Relaxed structures: LiH

In LiH, every Li atom was replaced by Na or K. Each began in the structure of LiH, and the atoms and the lattice relaxed within its symmetry.

LiH (Fm-3m), relaxed in r2SCAN+D4 (VASP):
{"group": "Fm-3m", "cell": {"a": 3.99}, "sites": [["H", "4b", 0, 0, 0.5], ["Li", "4a", 0, 0, 0]]}

KH (Fm-3m), relaxed in PBEsol (Quantum ESPRESSO):
{"group": "Fm-3m", "cell": {"a": 5.576}, "sites": [["H", "4b", 0, 0, 0.5], ["K", "4a", 0, 0, 0]]}

KH (Fm-3m), relaxed in r2SCAN+D4 (VASP):
{"group": "Fm-3m", "cell": {"a": 5.626}, "sites": [["H", "4b", 0, 0, 0.5], ["K", "4a", 0, 0, 0]]}
